Relaxed structures: LaAuSTe

One point defect at a time was put into LaAuSTe: Au vacancy; Te interstitial. The perfect cell has 32 atoms. Its lattice was held, and the atoms relaxed.

LaAuSTe (Pbcm), relaxed in r2SCAN:
{"group": "Pbcm", "cell": {"a": 6.549, "b": 7.748, "c": 8.097}, "sites": [["Au", "4c", 0.4647, 0.75, 0], ["La", "4d", 0.1495, 0.0285, 0.25], ["S", "4c", 0.0759, 0.75, 0], ["Te", "4d", 0.3651, 0.0804, 0.75]]}

LaAuSTe (Pbcm), relaxed in PBEsol:
{"group": "Pbcm", "cell": {"a": 6.458, "b": 7.631, "c": 7.875}, "sites": [["Au", "4c", 0.4671, 0.75, 0], ["La", "4d", 0.1551, 0.0313, 0.25], ["S", "4c", 0.0785, 0.75, 0], ["Te", "4d", 0.3571, 0.0691, 0.75]]}

LaAuSTe (Pbcm), relaxed in r2SCAN+D3(BJ):
{"group": "Pbcm", "cell": {"a": 6.507, "b": 7.702, "c": 8.006}, "sites": [["Au", "4c", 0.4698, 0.75, 0], ["La", "4d", 0.1511, 0.0311, 0.25], ["S", "4c", 0.0779, 0.75, 0], ["Te", "4d", 0.3618, 0.0747, 0.75]]}

A neutral Au vacancy in LaAuSTe (Pbcm), 32-atom cell, relaxed in r2SCAN:
31
Lattice="-6.546 7.7479 -0.1961 -6.546 -7.7479 -0.1961 6.3035 0 8.2898" pbc="T T T"
Au -9.579 1.937 -0.287
S -7.025 -5.811 -0.21
S -6.054 -1.912 -0.18
S -7.027 1.937 -0.211
Au -3.498 -1.934 -0.064
Au -2.973 1.937 -0.089
Te -9.047 -0.62 1.745
La -7.572 -3.604 1.819
La -7.551 4.058 1.788
Te -4.214 -4.494 1.909
La -5.627 0.176 1.898
Te -4.18 3.217 1.904
La 0.835 0.215 2.03
Te -2.489 -0.779 2.111
Au -3.124 1.714 3.845
S -7.15 1.919 3.841
S -6.19 -1.937 3.865
Au -3.668 5.811 3.941
S -0.604 1.955 4.028
Au -3.131 -5.588 4.069
S 0.365 -1.937 4.061
Te -2.601 -3.095 5.837
La -7.692 -0.269 5.824
Te -4.335 0.62 5.936
Te -2.623 4.494 6.006
La 0.712 -4.089 6.117
La -1.127 -0.184 6.053
Te 2.245 0.657 6.139
La 0.8 3.698 6.058
Au -3.738 -1.94 7.948
S 0.25 5.786 8.107

A neutral Au vacancy in LaAuSTe (Pbcm), 32-atom cell, relaxed in PBEsol:
31
Lattice="-6.4553 7.6312 -0.1934 -6.4553 -7.6312 -0.1934 6.2194 0 8.0651" pbc="T T T"
Au -9.473 1.908 -0.284
S -6.941 -5.723 -0.208
S -6.949 1.908 -0.208
S -5.959 5.701 -0.169
Au -2.951 1.908 -0.088
Au -3.456 -1.953 -0.041
Te -8.863 -0.526 1.694
La -7.484 4.014 1.747
La -7.497 -3.534 1.76
La -5.52 0.201 1.827
Te -4.17 3.27 1.84
Te -4.199 -4.341 1.862
La 0.875 0.239 1.981
Te -2.403 -0.685 2.053
Au -3.098 1.722 3.728
S -7.066 1.881 3.73
S -6.065 -1.908 3.758
Au -3.592 5.723 3.832
S -0.61 1.934 3.919
Au -3.105 -5.538 3.965
S 0.382 -1.908 3.951
Te -2.511 -3.13 5.679
La -7.614 -0.282 5.666
Te -4.315 0.525 5.762
Te -2.526 4.341 5.844
La 0.756 -4.055 5.947
La -1.146 -0.198 5.873
La 0.819 3.615 5.91
Te 2.167 0.546 5.978
Au -3.688 -1.862 7.706
S 0.261 -1.885 7.877

A neutral Au vacancy in LaAuSTe (Pbcm), 32-atom cell, relaxed in r2SCAN+D3(BJ):
31
Lattice="-6.5039 7.7015 -0.1949 -6.5039 -7.7015 -0.1949 6.2641 0 8.1977" pbc="T T T"
Au -9.553 1.925 -0.286
S -6.995 -5.776 -0.21
S -6.995 1.925 -0.21
S -6.003 5.754 -0.174
Au -3.448 -1.921 -0.057
Au -2.982 1.925 -0.089
Te -8.964 -0.576 1.72
La -7.53 -3.567 1.796
La -7.516 4.051 1.774
Te -4.206 -4.423 1.889
La -5.582 0.193 1.867
Te -4.174 3.244 1.879
La 0.847 0.236 2.012
Te -2.456 -0.743 2.107
S -6.123 -1.925 3.822
Au -3.134 1.72 3.801
S -7.115 1.901 3.794
Au -3.606 5.776 3.897
Au -3.14 -5.571 4.021
S 0.383 -1.925 4.016
S -0.611 1.95 3.985
Te -2.565 -3.108 5.752
La -7.649 -0.284 5.759
Te -4.325 0.572 5.866
Te -2.581 4.427 5.944
La 0.726 -4.086 6.045
La -1.132 -0.201 5.977
La 0.804 3.658 6
Te 2.21 0.607 6.072
Au -3.685 -1.929 7.854
S 0.261 -1.903 8.011

A neutral Te interstitial in LaAuSTe (Pbcm), 32-atom cell, relaxed in r2SCAN:
33
Lattice="-6.546 7.7479 -0.1961 -6.546 -7.7479 -0.1961 6.3035 0 8.2898" pbc="T T T"
Au -9.581 1.832 -0.258
Te -8.835 -0.431 1.535
La -7.447 -3.593 1.675
Te -2.326 -0.467 1.732
La -5.455 0.396 1.677
La -7.475 4.159 1.652
Te -4.05 -4.418 1.872
Te -4.059 3.354 1.899
La 0.991 0.359 1.976
Te -5.782 -1.883 3.847
Au -3.098 -1.93 3.833
S -7.015 2.008 3.774
Au -3.042 -5.873 3.877
S -0.063 -1.718 3.858
Au -3.007 1.897 3.879
Au -4.398 5.803 3.923
S -0.47 1.998 4.015
S -2.167 5.603 4.203
La -7.54 -0.174 5.929
Te -4.198 0.591 5.879
Te -2.365 -3.324 5.983
La 0.952 -4.183 6.108
La -1.079 -0.213 6.123
Te 2.389 0.534 6.088
La 1.041 3.529 6.196
Te -2.327 4.136 6.217
S -0.605 -5.743 8.035
Au -3.536 -2.033 7.971
S 0.449 -1.93 8.032
Au 3.008 -1.868 7.965
S -0.563 1.984 8.033
Au 3.262 2.003 8.134
S 0.457 5.849 8.092

A neutral Te interstitial in LaAuSTe (Pbcm), 32-atom cell, relaxed in PBEsol:
33
Lattice="-6.4553 7.6312 -0.1934 -6.4553 -7.6312 -0.1934 6.2194 0 8.0651" pbc="T T T"
Au -9.723 -2.008 -0.228
Te -8.61 -0.356 1.504
La -7.353 -3.576 1.588
La -5.319 0.391 1.623
La -7.419 4.082 1.569
Te -2.227 -0.411 1.7
Te -4.058 -4.289 1.822
Te -4.052 3.363 1.844
La 1.032 0.343 1.939
Te -5.716 -1.874 3.732
S -6.923 1.955 3.661
Au -2.979 -5.772 3.763
Au -3.06 -1.897 3.764
S -0.128 -1.774 3.804
Au -2.974 1.903 3.802
Au -4.359 5.726 3.793
S -0.474 1.946 3.912
S -2.112 5.642 3.931
Te -4.183 0.504 5.724
La -7.471 -0.185 5.776
La 0.969 -4.131 5.922
Te -2.308 -3.347 5.877
Te 2.295 0.475 5.907
La -1.097 -0.226 5.975
La 1.045 3.46 6.032
Te -2.237 4.111 6.009
Au 2.95 -1.81 7.747
S -0.574 -5.687 7.815
S 0.458 -1.918 7.818
Au -3.216 1.874 7.772
S -0.578 1.934 7.814
Au 3.283 1.951 7.919
S 0.464 5.761 7.875

A neutral Te interstitial in LaAuSTe (Pbcm), 32-atom cell, relaxed in r2SCAN+D3(BJ):
33
Lattice="-6.5039 7.7015 -0.1949 -6.5039 -7.7015 -0.1949 6.2641 0 8.1977" pbc="T T T"
Au -9.526 1.838 -0.261
Te -8.747 -0.405 1.521
La -7.399 -3.574 1.64
La -7.439 4.136 1.622
Te -2.29 -0.44 1.715
La -5.405 0.401 1.662
Te -4.046 -4.364 1.852
Te -4.052 3.362 1.874
La 1 0.36 1.963
S -6.979 1.989 3.727
Au -3.043 -5.843 3.831
Te -5.744 -1.874 3.802
Au -3.072 -1.911 3.801
S -0.075 -1.728 3.833
Au -3.011 1.894 3.838
Au -4.368 5.773 3.872
S -0.475 1.979 3.971
S -2.138 5.589 4.125
Te -4.188 0.561 5.817
Te -2.339 -3.333 5.927
La -7.5 -0.177 5.869
La 0.956 -4.161 6.021
Te 2.35 0.504 6.022
La -1.083 -0.219 6.07
La 1.044 3.497 6.117
Te -2.291 4.107 6.133
S -0.594 -5.712 7.943
Au -3.505 -2.025 7.901
S 0.457 -1.923 7.943
Au 3.006 -1.859 7.878
S -0.564 1.973 7.942
Au 3.253 1.985 8.044
S 0.46 5.815 8.002
